Crystal record: Ba3DyFeS6 (R-3c)

The starting structure is that of Ba3GdInS6 (R-3c), with Gd replaced by Dy, and In replaced by Fe.

VASP relaxed the atoms and the lattice in PBE, with PBE PAW potentials (S, Fe_pv, Ba_sv_GW, Dy_3), a 520 eV cutoff, Gaussian smearing of 0.05 eV and 3×3×3 k-points along the computed cell's own vectors. The spins are collinear and spin–orbit coupling is left out, so no moment has an orbital part. An atom's moment is the part within a sphere round it, so the atoms' moments needn't add up to the cell's. In a test, such moments on V to Ni lay typically 0.2 to 0.4 μB from measured ordered moments. In a test, a search of spin orders like the one below ended with antiparallel spins for three in four known antiferromagnets, and with parallel ones for seven in eight ferromagnets.

Computing times, on virtual CPUs of a shared Intel Xeon server
Method | k-points | Work | Runs | Total CPU time
PBE (VASP) | 3×3×3 | 1 cell of 22 atoms, relaxed | 3 | 12 h
A total includes any relaxation, mostly from another method's geometry, and further runs for band edges, spin states, other properties or references, whose cells and meshes can differ.

The 4f electrons of Dy are frozen in the core, as in Dy³⁺, so no computed moment includes theirs. By Hund's rules the free ion has 10 μB, from spin and orbit together, and a crystal's field can lower that. The PBE formation energy is against the pure elements, each relaxed by the same method. It includes the fitted corrections of Wang et al. (2021) that the Materials Project uses: −0.503 eV for each S. In a test on known compounds, such values lay typically 0.05 eV per atom from measured enthalpies, and over 0.18 in one case of ten. It doesn't show whether the crystal is stable against other compounds.

The crystal is trigonal (R-3c). Its 22-atom cell in POSCAR format:
Ba3DyFeS6
1.0
5.9734 3.4487 4.4594
-5.9734 3.4487 4.4594
0 -6.8974 4.4594
S Fe Ba Dy
12 2 6 2
Direct
0.5418 0.4148 0.2217
0.2217 0.5418 0.4148
0.4148 0.2217 0.5418
0.0418 0.7217 0.9148
0.9148 0.0418 0.7217
0.7217 0.9148 0.0418
0.4582 0.5852 0.7783
0.7783 0.4582 0.5852
0.5852 0.7783 0.4582
0.9582 0.2783 0.0852
0.0852 0.9582 0.2783
0.2783 0.0852 0.9582
0.5 0.5 0.5
0 0 0
0.6222 0.25 0.8778
0.8778 0.6222 0.25
0.25 0.8778 0.6222
0.1222 0.3778 0.75
0.75 0.1222 0.3778
0.3778 0.75 0.1222
0.25 0.25 0.25
0.75 0.75 0.75

Spin moments in μB, without the 4f electrons of Dy, in the same order of atoms:
PBE: −0.01 −0.01 −0.01 −0.01 −0.01 −0.01 −0.01 −0.01 −0.01 −0.01 −0.01 −0.01 1.06 1.06 0.00 0.00 0.00 0.00 0.00 0.00 0.00 0.00

Net spin moment of the 22-atom cell, without the 4f electrons of Dy: PBE gives 2.00 μB
Formation energy: PBE gives −1.971 eV/atom
Volume: PBE gives 25.05 Å³ per atom

In PBE the state given has parallel spins, and no gap or one of under 0.1 eV. Its spins started with sizes of 5 μB on Fe. The crystal was first relaxed from a start with parallel spins, and one other pattern of signs was then tried at that geometry. The first state is the one given. The other had antiparallel spins that cancel, and lay 23 meV per atom of Fe above it. An order that wasn't tried may lie lower. The relaxation kept the symmetry of the atoms and their starting spins. Any distortions of under 0.02 Å were then averaged out.